Relaxed structures: Li5HF4

In Li5HF4, one F atom in 16 (site 1 of 2) was replaced by O, S or Cl. All runs used one cell of 40 atoms, in which the atoms and the lattice relaxed.

Li5HF4 (R-3m), relaxed in r2SCAN+D3(BJ):
{"group": "R-3m", "cell": {"a": 2.798, "c": 34.39}, "sites": [["F", "6c", 0, 0, 0.0997], ["F", "6c", 0, 0, 0.3001], ["H", "3b", 0, 0, 0.5], ["Li", "3a", 0, 0, 0], ["Li", "6c", 0, 0, 0.2004], ["Li", "6c", 0, 0, 0.3998]]}

O substituting for F (site 1 of 2) in Li5HF4 (R-3m), 1 in 16, spin-polarized, relaxed in r2SCAN:
{"group": "R3m", "cell": {"a": 5.677, "c": 34.728}, "sites": [["F", "3a", 0, 0, 0.0994], ["F", "3a", 0, 0, 0.3003], ["F", "3a", 0, 0, 0.7004], ["F", "9b", 0.0001, 0.5001, 0.1], ["F", "9b", 0.0015, 0.5007, 0.301], ["F", "9b", 0.1669, 0.3338, 0.0336], ["F", "9b", 0.1672, 0.3343, 0.2339], ["H", "3a", 0, 0, 0.4999], ["H", "9b", 0.1697, 0.3394, 0.8329], ["Li", "3a", 0, 0, 0.2034], ["Li", "3a", 0, 0, 0.3987], ["Li", "3a", 0, 0, 0.601], ["Li", "3a", 0, 0, 0.7993], ["Li", "3a", 0, 0, 0.9991], ["Li", "9b", 0.0013, 0.5006, 0.3984], ["Li", "9b", 0.0023, 0.5011, 0.9989], ["Li", "9b", 0.0029, 0.5015, 0.7977], ["Li", "9b", 0.01, 0.505, 0.5988], ["Li", "9b", 0.1702, 0.3404, 0.538], ["O", "3a", 0, 0, 0.8988]]}

O substituting for F (site 1 of 2) in Li5HF4 (R-3m), 1 in 16, spin-polarized, relaxed in PBEsol:
{"group": "R3m", "cell": {"a": 5.692, "c": 34.862}, "sites": [["F", "3a", 0, 0, 0.2993], ["F", "3a", 0, 0, 0.6997], ["F", "3a", 0, 0, 0.9002], ["F", "9b", 0.0005, 0.5002, 0.2995], ["F", "9b", 0.0012, 0.5006, 0.0997], ["F", "9b", 0.1667, 0.3334, 0.233], ["F", "9b", 0.1676, 0.3352, 0.0322], ["H", "3a", 0, 0, 0.5], ["H", "9b", 0.0066, 0.5033, 0.5004], ["Li", "3a", 0, 0, 0.0009], ["Li", "3a", 0, 0, 0.2007], ["Li", "3a", 0, 0, 0.3993], ["Li", "3a", 0, 0, 0.6015], ["Li", "3a", 0, 0, 0.7963], ["Li", "9b", 0.0104, 0.5052, 0.7953], ["Li", "9b", 0.1676, 0.3351, 0.9349], ["Li", "9b", 0.1679, 0.3359, 0.3347], ["Li", "9b", 0.1685, 0.337, 0.5357], ["Li", "9b", 0.1735, 0.347, 0.7347], ["O", "3a", 0, 0, 0.1014]]}

O substituting for F (site 1 of 2) in Li5HF4 (R-3m), 1 in 16, spin-polarized, relaxed in r2SCAN+D3(BJ):
{"group": "R3m", "cell": {"a": 5.629, "c": 34.367}, "sites": [["F", "3a", 0, 0, 0.0997], ["F", "3a", 0, 0, 0.3001], ["F", "3a", 0, 0, 0.7004], ["F", "9b", 0.0009, 0.5005, 0.3007], ["F", "9b", 0.1667, 0.3334, 0.4335], ["F", "9b", 0.1669, 0.3338, 0.0336], ["F", "9b", 0.1672, 0.3343, 0.2337], ["H", "3a", 0, 0, 0.5], ["H", "9b", 0.1695, 0.3391, 0.8331], ["Li", "3a", 0, 0, 0.203], ["Li", "3a", 0, 0, 0.3989], ["Li", "3a", 0, 0, 0.6008], ["Li", "3a", 0, 0, 0.7998], ["Li", "3a", 0, 0, 0.9992], ["Li", "9b", 0.0013, 0.5006, 0.3988], ["Li", "9b", 0.0021, 0.501, 0.999], ["Li", "9b", 0.0024, 0.5012, 0.7982], ["Li", "9b", 0.0083, 0.5042, 0.5987], ["Li", "9b", 0.1689, 0.3379, 0.5373], ["O", "3a", 0, 0, 0.8983]]}

O substituting for F (site 1 of 2) in Li5HF4 (R-3m), 1 in 16, spin-polarized, relaxed in HSE06:
{"group": "R3m", "cell": {"a": 5.707, "c": 34.601}, "sites": [["F", "3a", 0, 0, 0.3001], ["F", "3a", 0, 0, 0.7001], ["F", "3a", 0, 0, 0.9001], ["F", "9b", 0.0001, 0.5, 0.0996], ["F", "9b", 0.0001, 0.5001, 0.8999], ["F", "9b", 0.0003, 0.5001, 0.3], ["F", "9b", 0.0012, 0.5006, 0.7002], ["H", "3a", 0, 0, 0.4997], ["H", "9b", 0.0011, 0.5005, 0.4995], ["Li", "3a", 0, 0, 0.0007], ["Li", "3a", 0, 0, 0.1995], ["Li", "3a", 0, 0, 0.3995], ["Li", "3a", 0, 0, 0.6004], ["Li", "3a", 0, 0, 0.799], ["Li", "9b", 0, 0.5, 0.2007], ["Li", "9b", 0.0046, 0.5023, 0.4011], ["Li", "9b", 0.1668, 0.3337, 0.9336], ["Li", "9b", 0.1671, 0.3342, 0.3337], ["Li", "9b", 0.1703, 0.3405, 0.1313], ["O", "3a", 0, 0, 0.102]]}

S substituting for F (site 1 of 2) in Li5HF4 (R-3m), 1 in 16, spin-polarized, relaxed in r2SCAN:
{"group": "R3m", "cell": {"a": 5.771, "c": 35.634}, "sites": [["F", "3a", 0, 0, 0.0976], ["F", "3a", 0, 0, 0.3024], ["F", "3a", 0, 0, 0.7019], ["F", "9b", 0.001, 0.5005, 0.0987], ["F", "9b", 0.007, 0.5035, 0.3041], ["F", "9b", 0.1673, 0.3345, 0.0342], ["F", "9b", 0.1676, 0.3351, 0.2345], ["H", "3a", 0, 0, 0.4977], ["H", "9b", 0.1719, 0.3438, 0.8298], ["Li", "3a", 0, 0, 0.0009], ["Li", "3a", 0, 0, 0.2046], ["Li", "3a", 0, 0, 0.3993], ["Li", "3a", 0, 0, 0.5996], ["Li", "3a", 0, 0, 0.7975], ["Li", "9b", 0.0074, 0.5037, 0.7963], ["Li", "9b", 0.0303, 0.5152, 0.1957], ["Li", "9b", 0.1667, 0.3335, 0.7325], ["Li", "9b", 0.1703, 0.3406, 0.3355], ["Li", "9b", 0.1747, 0.3494, 0.9388], ["S", "3a", 0, 0, 0.8977]]}

S substituting for F (site 1 of 2) in Li5HF4 (R-3m), 1 in 16, spin-polarized, relaxed in PBEsol:
{"group": "R3m", "cell": {"a": 5.784, "c": 35.674}, "sites": [["F", "3a", 0, 0, 0.098], ["F", "3a", 0, 0, 0.3021], ["F", "3a", 0, 0, 0.7019], ["F", "9b", 0.0007, 0.5004, 0.0991], ["F", "9b", 0.0066, 0.5033, 0.304], ["F", "9b", 0.1673, 0.3347, 0.0343], ["F", "9b", 0.168, 0.3359, 0.2342], ["H", "3a", 0, 0, 0.4975], ["H", "9b", 0.1722, 0.3445, 0.8302], ["Li", "3a", 0, 0, 0.0007], ["Li", "3a", 0, 0, 0.2044], ["Li", "3a", 0, 0, 0.3993], ["Li", "3a", 0, 0, 0.5994], ["Li", "3a", 0, 0, 0.7979], ["Li", "9b", 0.0066, 0.5033, 0.7965], ["Li", "9b", 0.0315, 0.5157, 0.1961], ["Li", "9b", 0.1667, 0.3334, 0.7326], ["Li", "9b", 0.1702, 0.3404, 0.3352], ["Li", "9b", 0.1741, 0.3481, 0.9384], ["S", "3a", 0, 0, 0.8972]]}

S substituting for F (site 1 of 2) in Li5HF4 (R-3m), 1 in 16, spin-polarized, relaxed in r2SCAN+D3(BJ):
{"group": "R3m", "cell": {"a": 5.721, "c": 35.318}, "sites": [["F", "3a", 0, 0, 0.0978], ["F", "3a", 0, 0, 0.3025], ["F", "3a", 0, 0, 0.7019], ["F", "9b", 0.0009, 0.5004, 0.0989], ["F", "9b", 0.0069, 0.5035, 0.304], ["F", "9b", 0.1672, 0.3344, 0.0342], ["F", "9b", 0.1677, 0.3353, 0.2344], ["H", "3a", 0, 0, 0.4973], ["H", "9b", 0.1722, 0.3444, 0.8299], ["Li", "3a", 0, 0, 0.0009], ["Li", "3a", 0, 0, 0.2039], ["Li", "3a", 0, 0, 0.3994], ["Li", "3a", 0, 0, 0.5997], ["Li", "3a", 0, 0, 0.7979], ["Li", "9b", 0.0073, 0.5036, 0.7966], ["Li", "9b", 0.031, 0.5155, 0.1955], ["Li", "9b", 0.1667, 0.3334, 0.7327], ["Li", "9b", 0.1701, 0.3401, 0.3355], ["Li", "9b", 0.1748, 0.3496, 0.9388], ["S", "3a", 0, 0, 0.8975]]}

Cl substituting for F (site 1 of 2) in Li5HF4 (R-3m), 1 in 16, relaxed in r2SCAN:
{"group": "R3m", "cell": {"a": 5.767, "c": 35.308}, "sites": [["Cl", "3a", 0, 0, 0.1004], ["F", "3a", 0, 0, 0.2987], ["F", "3a", 0, 0, 0.698], ["F", "3a", 0, 0, 0.9019], ["F", "9b", 0.0007, 0.5003, 0.2996], ["F", "9b", 0.1667, 0.3335, 0.4324], ["F", "9b", 0.1672, 0.3345, 0.2345], ["F", "9b", 0.1695, 0.3391, 0.0305], ["H", "3a", 0, 0, 0.5015], ["H", "9b", 0.0064, 0.5032, 0.5027], ["Li", "3a", 0, 0, 0.2017], ["Li", "3a", 0, 0, 0.4], ["Li", "3a", 0, 0, 0.6004], ["Li", "3a", 0, 0, 0.7982], ["Li", "3a", 0, 0, 0.9994], ["Li", "9b", 0.0002, 0.5001, 0.6004], ["Li", "9b", 0.0067, 0.5033, 0.9981], ["Li", "9b", 0.0229, 0.5115, 0.3959], ["Li", "9b", 0.17, 0.3401, 0.536], ["Li", "9b", 0.18, 0.3599, 0.1366]]}

Cl substituting for F (site 1 of 2) in Li5HF4 (R-3m), 1 in 16, relaxed in PBEsol:
{"group": "R3m", "cell": {"a": 5.777, "c": 35.37}, "sites": [["Cl", "3a", 0, 0, 0.8995], ["F", "3a", 0, 0, 0.0984], ["F", "3a", 0, 0, 0.3018], ["F", "3a", 0, 0, 0.7013], ["F", "9b", 0.0011, 0.5005, 0.0991], ["F", "9b", 0.0055, 0.5027, 0.3027], ["F", "9b", 0.1667, 0.3334, 0.234], ["F", "9b", 0.167, 0.334, 0.0338], ["H", "3a", 0, 0, 0.4983], ["H", "9b", 0.1696, 0.3392, 0.8309], ["Li", "3a", 0, 0, 0.0005], ["Li", "3a", 0, 0, 0.2016], ["Li", "3a", 0, 0, 0.3998], ["Li", "3a", 0, 0, 0.5997], ["Li", "3a", 0, 0, 0.7986], ["Li", "9b", 0.0062, 0.5031, 0.7976], ["Li", "9b", 0.0262, 0.5131, 0.1966], ["Li", "9b", 0.1668, 0.3335, 0.7331], ["Li", "9b", 0.1701, 0.3401, 0.3352], ["Li", "9b", 0.1779, 0.3559, 0.9372]]}

Cl substituting for F (site 1 of 2) in Li5HF4 (R-3m), 1 in 16, relaxed in r2SCAN+D3(BJ):
{"group": "R3m", "cell": {"a": 5.717, "c": 34.995}, "sites": [["Cl", "3a", 0, 0, 0.8995], ["F", "3a", 0, 0, 0.0983], ["F", "3a", 0, 0, 0.3021], ["F", "3a", 0, 0, 0.7014], ["F", "9b", 0.0001, 0.5, 0.9008], ["F", "9b", 0.001, 0.5005, 0.099], ["F", "9b", 0.0057, 0.5029, 0.3028], ["F", "9b", 0.167, 0.3339, 0.0338], ["H", "3a", 0, 0, 0.4983], ["H", "9b", 0.1701, 0.3401, 0.8308], ["Li", "3a", 0, 0, 0.0005], ["Li", "3a", 0, 0, 0.2015], ["Li", "3a", 0, 0, 0.3997], ["Li", "3a", 0, 0, 0.5999], ["Li", "3a", 0, 0, 0.7985], ["Li", "9b", 0.0065, 0.5033, 0.7975], ["Li", "9b", 0.0267, 0.5133, 0.1965], ["Li", "9b", 0.1668, 0.3336, 0.733], ["Li", "9b", 0.1699, 0.3397, 0.3352], ["Li", "9b", 0.1782, 0.3564, 0.9373]]}

Cl substituting for F (site 1 of 2) in Li5HF4 (R-3m), 1 in 16, relaxed in HSE06:
{"group": "R3m", "cell": {"a": 5.788, "c": 35.432}, "sites": [["Cl", "3a", 0, 0, 0.1005], ["F", "3a", 0, 0, 0.2986], ["F", "3a", 0, 0, 0.6985], ["F", "3a", 0, 0, 0.9016], ["F", "9b", 0.0001, 0.5, 0.0993], ["F", "9b", 0.0009, 0.5004, 0.2995], ["F", "9b", 0.1673, 0.3345, 0.2343], ["F", "9b", 0.1695, 0.339, 0.0305], ["H", "3a", 0, 0, 0.5013], ["H", "9b", 0.0062, 0.5031, 0.5026], ["Li", "3a", 0, 0, 0.2015], ["Li", "3a", 0, 0, 0.4004], ["Li", "3a", 0, 0, 0.6003], ["Li", "3a", 0, 0, 0.7982], ["Li", "3a", 0, 0, 0.9995], ["Li", "9b", 0.0002, 0.5001, 0.6002], ["Li", "9b", 0.0074, 0.5037, 0.9981], ["Li", "9b", 0.0229, 0.5115, 0.3961], ["Li", "9b", 0.1701, 0.3403, 0.5359], ["Li", "9b", 0.1799, 0.3599, 0.1367]]}
